Relaxed structures: YNbO4

In YNbO4, every Y atom was replaced by Ga, In or Lu. Each began in the structure of YNbO4, and the atoms and the lattice relaxed within its symmetry.

YNbO4 (F-43m), relaxed in PBEsol+D3(BJ)-ATM (our DFT code):
{"group": "F-43m", "cell": {"a": 9.117}, "sites": [["Nb", "4c", 0.25, 0.25, 0.25], ["O", "16e", 0.1335, 0.1335, 0.1335], ["Y", "4a", 0, 0, 0]]}

YNbO4 (F-43m), relaxed in BEEF-vdW (VASP):
{"group": "F-43m", "cell": {"a": 9.222}, "sites": [["Nb", "4c", 0.25, 0.25, 0.25], ["O", "16e", 0.134, 0.134, 0.134], ["Y", "4a", 0, 0, 0]]}

YNbO4 (F-43m), relaxed in r2SCAN+D3(BJ) (our DFT code):
{"group": "F-43m", "cell": {"a": 9.159}, "sites": [["Nb", "4c", 0.25, 0.25, 0.25], ["O", "16e", 0.1339, 0.1339, 0.1339], ["Y", "4a", 0, 0, 0]]}

YNbO4 (F-43m), relaxed in WC (SIESTA):
{"group": "F-43m", "cell": {"a": 9.157}, "sites": [["Nb", "4c", 0.25, 0.25, 0.25], ["O", "16e", 0.1334, 0.1334, 0.1334], ["Y", "4a", 0, 0, 0]]}

GaNbO4 (F-43m), relaxed in BEEF-vdW (VASP):
{"group": "F-43m", "cell": {"a": 8.509}, "sites": [["Ga", "4a", 0, 0, 0], ["Nb", "4c", 0.25, 0.25, 0.25], ["O", "16e", 0.125, 0.125, 0.125]]}

GaNbO4 (F-43m), relaxed in r2SCAN+D3(BJ) (our DFT code):
{"group": "F-43m", "cell": {"a": 8.422}, "sites": [["Ga", "4a", 0, 0, 0], ["Nb", "4c", 0.25, 0.25, 0.25], ["O", "16e", 0.1244, 0.1244, 0.1244]]}

InNbO4 (F-43m), relaxed in r2SCAN (our DFT code):
{"group": "F-43m", "cell": {"a": 8.904}, "sites": [["In", "4a", 0, 0, 0], ["Nb", "4c", 0.25, 0.25, 0.25], ["O", "16e", 0.131, 0.131, 0.131]]}

InNbO4 (F-43m), relaxed in BEEF-vdW (VASP):
{"group": "F-43m", "cell": {"a": 8.988}, "sites": [["In", "4a", 0, 0, 0], ["Nb", "4c", 0.25, 0.25, 0.25], ["O", "16e", 0.1315, 0.1315, 0.1315]]}

InNbO4 (F-43m), relaxed in r2SCAN+D3(BJ) (our DFT code):
{"group": "F-43m", "cell": {"a": 8.895}, "sites": [["In", "4a", 0, 0, 0], ["Nb", "4c", 0.25, 0.25, 0.25], ["O", "16e", 0.1309, 0.1309, 0.1309]]}

InNbO4 (F-43m), relaxed in WC (SIESTA):
{"group": "F-43m", "cell": {"a": 8.956}, "sites": [["In", "4a", 0, 0, 0], ["Nb", "4c", 0.25, 0.25, 0.25], ["O", "16e", 0.1313, 0.1313, 0.1313]]}

LuNbO4 (F-43m), relaxed in PBEsol (VASP):
{"group": "F-43m", "cell": {"a": 9.031}, "sites": [["Lu", "4a", 0, 0, 0], ["Nb", "4c", 0.25, 0.25, 0.25], ["O", "16e", 0.1323, 0.1323, 0.1323]]}

LuNbO4 (F-43m), relaxed in PBEsol+D3(BJ)-ATM (our DFT code):
{"group": "F-43m", "cell": {"a": 9.002}, "sites": [["Lu", "4a", 0, 0, 0], ["Nb", "4c", 0.25, 0.25, 0.25], ["O", "16e", 0.1321, 0.1321, 0.1321]]}

LuNbO4 (F-43m), relaxed in BEEF-vdW (VASP):
{"group": "F-43m", "cell": {"a": 9.128}, "sites": [["Lu", "4a", 0, 0, 0], ["Nb", "4c", 0.25, 0.25, 0.25], ["O", "16e", 0.1329, 0.1329, 0.1329]]}

LuNbO4 (F-43m), relaxed in r2SCAN+D3(BJ) (our DFT code):
{"group": "F-43m", "cell": {"a": 9.033}, "sites": [["Lu", "4a", 0, 0, 0], ["Nb", "4c", 0.25, 0.25, 0.25], ["O", "16e", 0.1323, 0.1323, 0.1323]]}

LuNbO4 (F-43m), relaxed in HSE06 (our DFT code):
{"group": "F-43m", "cell": {"a": 9.038}, "sites": [["Lu", "4a", 0, 0, 0], ["Nb", "4c", 0.25, 0.25, 0.25], ["O", "16e", 0.1329, 0.1329, 0.1329]]}

LuNbO4 (F-43m), relaxed in WC (SIESTA):
{"group": "F-43m", "cell": {"a": 9.044}, "sites": [["Lu", "4a", 0, 0, 0], ["Nb", "4c", 0.25, 0.25, 0.25], ["O", "16e", 0.132, 0.132, 0.132]]}

InNbO4 (F-43m), held on the lattice of YNbO4, relaxed in r2SCAN (our DFT code):
{"group": "F-43m", "cell": {"a": 9.169}, "sites": [["In", "4a", 0, 0, 0], ["Nb", "4c", 0.25, 0.25, 0.25], ["O", "16e", 0.1323, 0.1323, 0.1323]]}

InNbO4 (F-43m), held on the lattice of YNbO4, relaxed in PBEsol (VASP):
{"group": "F-43m", "cell": {"a": 9.135}, "sites": [["In", "4a", 0, 0, 0], ["Nb", "4c", 0.25, 0.25, 0.25], ["O", "16e", 0.1323, 0.1323, 0.1323]]}

InNbO4 (F-43m), held on the lattice of YNbO4, relaxed in BEEF-vdW (VASP):
{"group": "F-43m", "cell": {"a": 9.222}, "sites": [["In", "4a", 0, 0, 0], ["Nb", "4c", 0.25, 0.25, 0.25], ["O", "16e", 0.1327, 0.1327, 0.1327]]}

InNbO4 (F-43m), held on the lattice of YNbO4, relaxed in r2SCAN+D3(BJ) (our DFT code):
{"group": "F-43m", "cell": {"a": 9.159}, "sites": [["In", "4a", 0, 0, 0], ["Nb", "4c", 0.25, 0.25, 0.25], ["O", "16e", 0.1323, 0.1323, 0.1323]]}

InNbO4 (F-43m), held on the lattice of YNbO4, relaxed in HSE06 (our DFT code):
{"group": "F-43m", "cell": {"a": 9.135}, "sites": [["In", "4a", 0, 0, 0], ["Nb", "4c", 0.25, 0.25, 0.25], ["O", "16e", 0.1326, 0.1326, 0.1326]]}

InNbO4 (F-43m), held on the lattice of YNbO4, relaxed in WC (SIESTA):
{"group": "F-43m", "cell": {"a": 9.157}, "sites": [["In", "4a", 0, 0, 0], ["Nb", "4c", 0.25, 0.25, 0.25], ["O", "16e", 0.1324, 0.1324, 0.1324]]}
